Crystal record: In10P8SbAs (Pm)

This crystal was derived from Ga5P4As (R3m; itself made from GaP by substitution) by replacing 50% of the As by Sb in an ordered pattern, then replacing Ga by In.

Method
Structure relaxed by PBE in the program VASP. Relaxed separately: the machine-learned potential PET-MAD-S 1.6+D3(BJ).

Computing times, on virtual CPUs of a shared server
Method | k-points | One run
PBE (VASP) | 5×3×1 | not given
r2SCAN (GPAW) | 5×3×1 | 18 min on 8 CPUs
PET-MAD-S 1.6+D3(BJ) | n/a | under 1 s on 1 CPU
One run is the wall time to compute the 20-atom cell from scratch, at fixed geometry with those k-points, plus any analysis of its bands, orbitals and charges, which differs between methods.

The formation energy's elemental references include orthorhombic P.

Structure
The crystal is monoclinic (Pm). Its primitive cell in POSCAR format:
In10P8SbAs
1.0
-2.1358 -3.6993 0
-6.4211 3.7072 0.0018
2.144 -1.2379 -17.5056
P In Sb As
8 10 1 1
Direct
0 0.8509 0.5543
0.5 0.3513 0.5511
0.5 0.9515 0.359
0 0.4556 0.3562
0.5 0.1504 0.9418
0 0.6446 0.9439
0 0.2493 0.7464
0.5 0.7492 0.7491
0 0.9942 0.9856
0.5 0.4986 0.9941
0.5 0.0997 0.7941
0 0.5963 0.7957
0 0.2007 0.5989
0.5 0.6991 0.6013
0 0.8019 0.4073
0.5 0.3027 0.4033
0.5 0.8893 0.2127
0 0.4149 0.2092
0 0.0506 0.1473
0.5 0.5492 0.1489

Properties
Method | Formation energy (eV/atom) | Volume per atom (Å³) | Bulk modulus (GPa)
PBE | −0.199 | 27.72 | n/a
PET-MAD-S 1.6+D3(BJ) | −0.326 | 26.42 | 63

It has no band gap in PBE. The hybrid HSE03 in the program VASP has no result, as it failed a test of convergence.

Stability
At 0 K, PET-MAD-S 1.6+D3(BJ) finds no imaginary vibration in a supercell of 40 atoms.